Relaxed structures: Be4CuCd

Superlattices of Be4CuCd and Be4CuMg were built with (001) interfaces. Each has n planes of Cd and then n of Mg, and n was varied. Each stands free: its atoms and lattice relaxed, so the two kinds of layer share one in-plane lattice. The two pure crystals are given unstrained, in the same structure.

Be8Cu2MgCd (P-4m2), 2 + 2 superlattice, relaxed in PBE:
{"group": "P-4m2", "cell": {"a": 4.432, "c": 12.663}, "sites": [["Be", "4j", 0, 0.2534, 0.063], ["Be", "4j", 0, 0.2535, 0.5629], ["Be", "4k", 0.2444, 0.5, 0.1881], ["Be", "4k", 0.2488, 0.5, 0.6867], ["Cd", "2g", 0, 0.5, 0.874], ["Cu", "1b", 0.5, 0.5, 0], ["Cu", "1c", 0.5, 0.5, 0.5], ["Cu", "2e", 0, 0, 0.2585], ["Mg", "2g", 0, 0.5, 0.3764]]}

Be4CuMg (F-43m), relaxed in PBE:
{"group": "F-43m", "cell": {"a": 6.253}, "sites": [["Be", "16e", 0.1236, 0.1236, 0.3764], ["Cu", "4d", 0.25, 0.25, 0.75], ["Mg", "4a", 0, 0, 0]]}
